Relaxed structures: C8H32N4O16P4

Hydrostatic pressure was applied to C8H32N4O16P4. The atoms and the lattice relaxed at each pressure.

C8H32N4O16P4 (I-4), relaxed in r2SCAN+D3(BJ) (our DFT code):
{"group": "I-4", "cell": {"a": 10.52, "c": 10.021}, "sites": [["C", "8g", 0.0139, 0.2031, 0.1822], ["C", "8g", 0.0465, 0.2008, 0.328], ["H", "8g", 0.0106, 0.1068, 0.1435], ["H", "8g", 0.0224, 0.8606, 0.3786], ["H", "8g", 0.0712, 0.3202, 0.4724], ["H", "8g", 0.078, 0.7519, 0.1658], ["H", "8g", 0.0841, 0.2629, 0.002], ["H", "8g", 0.1107, 0.3707, 0.1231], ["H", "8g", 0.1414, 0.1606, 0.3431], ["H", "8g", 0.2002, 0.2408, 0.1154], ["N", "8g", 0.1086, 0.2746, 0.1019], ["O", "8g", 0.02, 0.2195, 0.8513], ["O", "8g", 0.0416, 0.3272, 0.3796], ["O", "8g", 0.0725, 0.6234, 0.6826], ["O", "8g", 0.1276, 0.2682, 0.6251], ["P", "8g", 0.0531, 0.3101, 0.7436]]}

C8H32N4O16P4 (I-4), relaxed in rVV10 (our DFT code):
{"group": "I-4", "cell": {"a": 10.559, "c": 10.166}, "sites": [["C", "8g", 0.0133, 0.2053, 0.1819], ["C", "8g", 0.0467, 0.201, 0.3264], ["H", "8g", 0.008, 0.109, 0.1431], ["H", "8g", 0.0228, 0.8605, 0.376], ["H", "8g", 0.0717, 0.3188, 0.473], ["H", "8g", 0.0781, 0.7478, 0.1665], ["H", "8g", 0.084, 0.2628, 0.0017], ["H", "8g", 0.1112, 0.3731, 0.1201], ["H", "8g", 0.1417, 0.1602, 0.3409], ["H", "8g", 0.2009, 0.2422, 0.1147], ["N", "8g", 0.1087, 0.276, 0.1009], ["O", "8g", 0.0201, 0.2166, 0.8513], ["O", "8g", 0.0426, 0.3278, 0.3803], ["O", "8g", 0.0738, 0.6248, 0.682], ["O", "8g", 0.1277, 0.2656, 0.6246], ["P", "8g", 0.0531, 0.3078, 0.7435]]}

C8H32N4O16P4 (I-4), relaxed in HSE06+D3(BJ) (VASP):
{"group": "I-4", "cell": {"a": 10.536, "c": 10.068}, "sites": [["C", "8g", 0.0164, 0.205, 0.1805], ["C", "8g", 0.0477, 0.2003, 0.3258], ["H", "8g", 0.0128, 0.1091, 0.1414], ["H", "8g", 0.0215, 0.8623, 0.3737], ["H", "8g", 0.0731, 0.3167, 0.4726], ["H", "8g", 0.0755, 0.7505, 0.1646], ["H", "8g", 0.0863, 0.2641, 0.0015], ["H", "8g", 0.1115, 0.3725, 0.1215], ["H", "8g", 0.1421, 0.1594, 0.3409], ["H", "8g", 0.202, 0.244, 0.1146], ["N", "8g", 0.1101, 0.2765, 0.1012], ["O", "8g", 0.0305, 0.2209, 0.8506], ["O", "8g", 0.0424, 0.3243, 0.3806], ["O", "8g", 0.0696, 0.626, 0.6862], ["O", "8g", 0.1306, 0.2721, 0.624], ["P", "8g", 0.058, 0.3118, 0.7432]]}

C8H32N4O16P4 (I-4), at 1 GPa, relaxed in r2SCAN+D3(BJ) (our DFT code) (doubtful: two programs disagree under rVV10):
{"group": "I-4", "cell": {"a": 10.296, "c": 9.94}, "sites": [["C", "8g", 0.0101, 0.2025, 0.1927], ["C", "8g", 0.0496, 0.2031, 0.3379], ["H", "8g", 0.0049, 0.1036, 0.1557], ["H", "8g", 0.0179, 0.8587, 0.3936], ["H", "8g", 0.0739, 0.3259, 0.481], ["H", "8g", 0.0756, 0.259, 0.0069], ["H", "8g", 0.084, 0.7515, 0.1792], ["H", "8g", 0.1051, 0.3726, 0.124], ["H", "8g", 0.1475, 0.1635, 0.3498], ["H", "8g", 0.1975, 0.2404, 0.1186], ["N", "8g", 0.1036, 0.2738, 0.1064], ["O", "8g", 0.0058, 0.2185, 0.8584], ["O", "8g", 0.0456, 0.3334, 0.3871], ["O", "8g", 0.0759, 0.6227, 0.6802], ["O", "8g", 0.1243, 0.2554, 0.6321], ["P", "8g", 0.0472, 0.3052, 0.7476]]}

C8H32N4O16P4 (I-4), at 1 GPa, relaxed in rVV10 (our DFT code) (doubtful: two programs disagree under rVV10):
{"group": "I-4", "cell": {"a": 10.381, "c": 10.073}, "sites": [["C", "8g", 0.01, 0.2042, 0.1866], ["C", "8g", 0.0473, 0.2014, 0.3314], ["H", "8g", 0.0035, 0.106, 0.1484], ["H", "8g", 0.0221, 0.8602, 0.3844], ["H", "8g", 0.0729, 0.322, 0.4775], ["H", "8g", 0.0788, 0.2601, 0.0031], ["H", "8g", 0.083, 0.7479, 0.1727], ["H", "8g", 0.1077, 0.3743, 0.12], ["H", "8g", 0.1443, 0.1606, 0.3444], ["H", "8g", 0.1992, 0.2413, 0.1157], ["N", "8g", 0.1054, 0.2751, 0.1025], ["O", "8g", 0.01, 0.2143, 0.8546], ["O", "8g", 0.0443, 0.3314, 0.3837], ["O", "8g", 0.0768, 0.6239, 0.6798], ["O", "8g", 0.1255, 0.2579, 0.6274], ["P", "8g", 0.0488, 0.3042, 0.7452]]}

C8H32N4O16P4 (I-4), at 1 GPa, relaxed in HSE06+D3(BJ) (VASP):
{"group": "I-4", "cell": {"a": 10.323, "c": 9.986}, "sites": [["C", "8g", 0.0129, 0.2038, 0.1876], ["C", "8g", 0.0494, 0.2014, 0.3327], ["H", "8g", 0.0083, 0.1056, 0.1495], ["H", "8g", 0.0193, 0.8617, 0.3847], ["H", "8g", 0.0748, 0.3205, 0.4788], ["H", "8g", 0.0795, 0.2609, 0.0044], ["H", "8g", 0.0812, 0.7509, 0.1737], ["H", "8g", 0.1066, 0.3744, 0.1217], ["H", "8g", 0.1463, 0.1606, 0.3456], ["H", "8g", 0.2, 0.244, 0.1164], ["N", "8g", 0.1059, 0.2759, 0.1039], ["O", "8g", 0.0176, 0.2181, 0.8553], ["O", "8g", 0.0452, 0.329, 0.3857], ["O", "8g", 0.0735, 0.6251, 0.6837], ["O", "8g", 0.1278, 0.2616, 0.6287], ["P", "8g", 0.0525, 0.3071, 0.7459]]}

C8H32N4O16P4 (I-4), at 2 GPa, relaxed in r2SCAN+D3(BJ) (our DFT code):
{"group": "I-4", "cell": {"a": 10.155, "c": 9.865}, "sites": [["C", "8g", 0.0079, 0.2023, 0.1969], ["C", "8g", 0.051, 0.2044, 0.3421], ["H", "8g", 0.0019, 0.102, 0.1605], ["H", "8g", 0.0158, 0.8577, 0.4007], ["H", "8g", 0.0712, 0.2573, 0.0081], ["H", "8g", 0.0759, 0.3296, 0.4847], ["H", "8g", 0.0876, 0.7511, 0.185], ["H", "8g", 0.1017, 0.3745, 0.1237], ["H", "8g", 0.1506, 0.1649, 0.3524], ["H", "8g", 0.1962, 0.2409, 0.1192], ["N", "8g", 0.1008, 0.274, 0.1077], ["O", "8g", 0.0011, 0.783, 0.861], ["O", "8g", 0.0477, 0.3371, 0.39], ["O", "8g", 0.0779, 0.6224, 0.6786], ["O", "8g", 0.123, 0.2497, 0.6342], ["P", "8g", 0.0444, 0.3026, 0.7489]]}

C8H32N4O16P4 (I-4), at 2 GPa, relaxed in rVV10 (our DFT code):
{"group": "I-4", "cell": {"a": 10.219, "c": 9.998}, "sites": [["C", "8g", 0.0079, 0.2038, 0.195], ["C", "8g", 0.0506, 0.2036, 0.3393], ["H", "8g", 0.0002, 0.1037, 0.1581], ["H", "8g", 0.017, 0.8589, 0.3963], ["H", "8g", 0.0724, 0.257, 0.0069], ["H", "8g", 0.0757, 0.3273, 0.4843], ["H", "8g", 0.0869, 0.7479, 0.1833], ["H", "8g", 0.1029, 0.3759, 0.1206], ["H", "8g", 0.15, 0.1638, 0.3499], ["H", "8g", 0.1974, 0.2417, 0.1179], ["N", "8g", 0.1016, 0.2747, 0.1059], ["O", "8g", 0.0008, 0.214, 0.8598], ["O", "8g", 0.0477, 0.3365, 0.3897], ["O", "8g", 0.0787, 0.6237, 0.678], ["O", "8g", 0.1239, 0.2492, 0.6324], ["P", "8g", 0.0453, 0.301, 0.7481]]}

C8H32N4O16P4 (I-4), at 2 GPa, relaxed in HSE06+D3(BJ) (VASP):
{"group": "I-4", "cell": {"a": 10.169, "c": 9.91}, "sites": [["C", "8g", 0.0102, 0.2034, 0.1921], ["C", "8g", 0.0506, 0.2022, 0.3373], ["H", "8g", 0.0042, 0.1036, 0.1545], ["H", "8g", 0.0176, 0.8613, 0.3922], ["H", "8g", 0.0747, 0.2589, 0.006], ["H", "8g", 0.0763, 0.3235, 0.4832], ["H", "8g", 0.0852, 0.7501, 0.18], ["H", "8g", 0.1037, 0.3758, 0.1216], ["H", "8g", 0.1494, 0.1615, 0.3485], ["H", "8g", 0.1987, 0.2436, 0.1173], ["N", "8g", 0.103, 0.2756, 0.1054], ["O", "8g", 0.0084, 0.2165, 0.8585], ["O", "8g", 0.0472, 0.3324, 0.3892], ["O", "8g", 0.0761, 0.6244, 0.6817], ["O", "8g", 0.1256, 0.2544, 0.6317], ["P", "8g", 0.0486, 0.304, 0.7476]]}

C8H32N4O16P4 (I-4), at 4 GPa, relaxed in r2SCAN+D3(BJ) (our DFT code):
{"group": "I-4", "cell": {"a": 9.956, "c": 9.733}, "sites": [["C", "8g", 0.0059, 0.2022, 0.2032], ["C", "8g", 0.0534, 0.2067, 0.3487], ["H", "8g", 0.0008, 0.9004, 0.1676], ["H", "8g", 0.0128, 0.8552, 0.4116], ["H", "8g", 0.0661, 0.2553, 0.0102], ["H", "8g", 0.0802, 0.3365, 0.4899], ["H", "8g", 0.0918, 0.751, 0.1929], ["H", "8g", 0.0966, 0.3777, 0.1238], ["H", "8g", 0.1552, 0.167, 0.3576], ["H", "8g", 0.1956, 0.243, 0.1207], ["N", "8g", 0.0977, 0.2749, 0.11], ["O", "8g", 0.0094, 0.785, 0.8648], ["O", "8g", 0.0514, 0.3431, 0.394], ["O", "8g", 0.0801, 0.6222, 0.6762], ["O", "8g", 0.1218, 0.2423, 0.6367], ["P", "8g", 0.0412, 0.2991, 0.7507]]}

C8H32N4O16P4 (I-4), at 4 GPa, relaxed in rVV10 (our DFT code):
{"group": "I-4", "cell": {"a": 10.023, "c": 9.856}, "sites": [["C", "8g", 0.006, 0.2031, 0.2016], ["C", "8g", 0.0532, 0.2058, 0.3463], ["H", "8g", 0.0017, 0.8993, 0.1656], ["H", "8g", 0.0136, 0.8564, 0.408], ["H", "8g", 0.0671, 0.2549, 0.0092], ["H", "8g", 0.0797, 0.3346, 0.4895], ["H", "8g", 0.0912, 0.749, 0.1914], ["H", "8g", 0.0974, 0.3788, 0.1213], ["H", "8g", 0.155, 0.1662, 0.3556], ["H", "8g", 0.1966, 0.2438, 0.1195], ["N", "8g", 0.0983, 0.2754, 0.1086], ["O", "8g", 0.0076, 0.7878, 0.8637], ["O", "8g", 0.0513, 0.3427, 0.3936], ["O", "8g", 0.0808, 0.6234, 0.6754], ["O", "8g", 0.1229, 0.242, 0.6349], ["P", "8g", 0.0421, 0.2977, 0.75]]}

C8H32N4O16P4 (I-4), at 4 GPa, relaxed in HSE06+D3(BJ) (VASP):
{"group": "I-4", "cell": {"a": 9.95, "c": 9.775}, "sites": [["C", "8g", 0.0068, 0.7028, 0.9498], ["C", "8g", 0.0526, 0.7049, 0.0951], ["H", "8g", 0.0005, 0.3995, 0.9137], ["H", "8g", 0.0145, 0.3587, 0.155], ["H", "8g", 0.0676, 0.7553, 0.7585], ["H", "8g", 0.0794, 0.831, 0.2392], ["H", "8g", 0.0908, 0.25, 0.9396], ["H", "8g", 0.0982, 0.8779, 0.8716], ["H", "8g", 0.1542, 0.6645, 0.1044], ["H", "8g", 0.1966, 0.7434, 0.8688], ["N", "8g", 0.0986, 0.7751, 0.858], ["O", "8g", 0.0025, 0.2859, 0.6124], ["O", "8g", 0.0502, 0.8393, 0.144], ["O", "8g", 0.0791, 0.1237, 0.4288], ["O", "8g", 0.1238, 0.7459, 0.3848], ["P", "8g", 0.0442, 0.8, 0.4996]]}
